Relaxed structures: VFe14Ir

One point defect at a time was put into VFe14Ir: V-on-Fe antisite (site 2 of 6); Fe vacancy (site 3 of 6). The perfect cell has 32 atoms. Its lattice was held, and the atoms relaxed.

VFe14Ir (Cmmm), spin-polarized, relaxed in r2SCAN (doubtful):
{"group": "Cmmm", "cell": {"a": 5.773, "b": 8.221, "c": 8.133}, "sites": [["Fe", "2c", 0, 0.5, 0.5], ["Fe", "2d", 0, 0, 0.5], ["Fe", "4e", 0.25, 0.25, 0], ["Fe", "4f", 0.25, 0.25, 0.5], ["Fe", "8n", 0, 0.2509, 0.2524], ["Fe", "8o", 0.2477, 0, 0.2562], ["Ir", "2b", 0, 0.5, 0], ["V", "2a", 0, 0, 0]]}

VFe14Ir (Cmmm), spin-polarized, relaxed in PBEsol (doubtful):
{"group": "Cmmm", "cell": {"a": 5.65, "b": 8.031, "c": 7.986}, "sites": [["Fe", "2c", 0, 0.5, 0.5], ["Fe", "2d", 0, 0, 0.5], ["Fe", "4e", 0.25, 0.25, 0], ["Fe", "4f", 0.25, 0.25, 0.5], ["Fe", "8n", 0, 0.2509, 0.2521], ["Fe", "8o", 0.2457, 0, 0.2554], ["Ir", "2b", 0, 0.5, 0], ["V", "2a", 0, 0, 0]]}

A neutral V-on-Fe antisite (site 2 of 6) in VFe14Ir (Cmmm), 32-atom cell, spin-polarized, relaxed in r2SCAN (doubtful):
{"group": "Immm", "cell": {"a": 5.773, "b": 8.221, "c": 16.266}, "sites": [["Fe", "2a", 0, 0, 0], ["Fe", "2b", 0, 0.5, 0.5], ["Fe", "2d", 0, 0.5, 0], ["Fe", "8k", 0.25, 0.25, 0.25], ["Fe", "8l", 0, 0.2505, 0.1238], ["Fe", "8l", 0, 0.2515, 0.3756], ["Fe", "8m", 0.248, 0, 0.122], ["Fe", "8m", 0.2498, 0, 0.3772], ["Fe", "8n", 0.2487, 0.2493, 0], ["Ir", "4j", 0, 0.5, 0.2504], ["V", "2c", 0, 0, 0.5], ["V", "4i", 0, 0, 0.2498]]}

A neutral V-on-Fe antisite (site 2 of 6) in VFe14Ir (Cmmm), 32-atom cell, spin-polarized, relaxed in PBEsol (doubtful):
{"group": "Immm", "cell": {"a": 5.65, "b": 8.031, "c": 15.973}, "sites": [["Fe", "2a", 0, 0, 0], ["Fe", "2b", 0, 0.5, 0.5], ["Fe", "2d", 0, 0.5, 0], ["Fe", "8k", 0.25, 0.25, 0.25], ["Fe", "8l", 0, 0.2511, 0.124], ["Fe", "8l", 0, 0.2514, 0.3758], ["Fe", "8m", 0.2458, 0, 0.1219], ["Fe", "8m", 0.2464, 0, 0.3774], ["Fe", "8n", 0.2493, 0.2502, 0], ["Ir", "4j", 0, 0.5, 0.2507], ["V", "2c", 0, 0, 0.5], ["V", "4i", 0, 0, 0.2497]]}

A neutral Fe vacancy (site 3 of 6) in VFe14Ir (Cmmm), 32-atom cell, spin-polarized, relaxed in r2SCAN (doubtful):
{"group": "C2/m", "cell": {"a": 10.046, "b": 16.266, "c": 5.773, "beta": 125.08}, "sites": [["Fe", "2a", 0, 0, 0], ["Fe", "2b", 0, 0.5, 0], ["Fe", "2c", 0, 0, 0.5], ["Fe", "4e", 0.25, 0.25, 0], ["Fe", "4f", 0.25, 0.25, 0.5], ["Fe", "4g", 0, 0.2495, 0], ["Fe", "4h", 0, 0.2515, 0.5], ["Fe", "8j", 0.0006, 0.1264, 0.2515], ["Fe", "8j", 0.0022, 0.3772, 0.2587], ["Fe", "8j", 0.2464, 0.1278, 0.2452], ["Fe", "8j", 0.2475, 0.372, 0.2441], ["Ir", "4i", 0.2454, 0.5, 0.4981], ["V", "4i", 0.2434, 0.5, 0.9855]]}

A neutral Fe vacancy (site 3 of 6) in VFe14Ir (Cmmm), 32-atom cell, spin-polarized, relaxed in PBEsol (doubtful):
{"group": "C2/m", "cell": {"a": 9.819, "b": 15.973, "c": 5.65, "beta": 125.13}, "sites": [["Fe", "2a", 0, 0, 0], ["Fe", "2b", 0, 0.5, 0], ["Fe", "2d", 0, 0.5, 0.5], ["Fe", "4e", 0.25, 0.25, 0], ["Fe", "4f", 0.25, 0.25, 0.5], ["Fe", "4g", 0, 0.2492, 0], ["Fe", "4h", 0, 0.2492, 0.5], ["Fe", "8j", 0.0006, 0.3737, 0.2518], ["Fe", "8j", 0.0019, 0.1241, 0.2561], ["Fe", "8j", 0.2488, 0.1268, 0.2435], ["Fe", "8j", 0.2494, 0.3726, 0.2457], ["Ir", "4i", 0.2436, 0, 0.4987], ["V", "4i", 0.2435, 0, 0.9843]]}
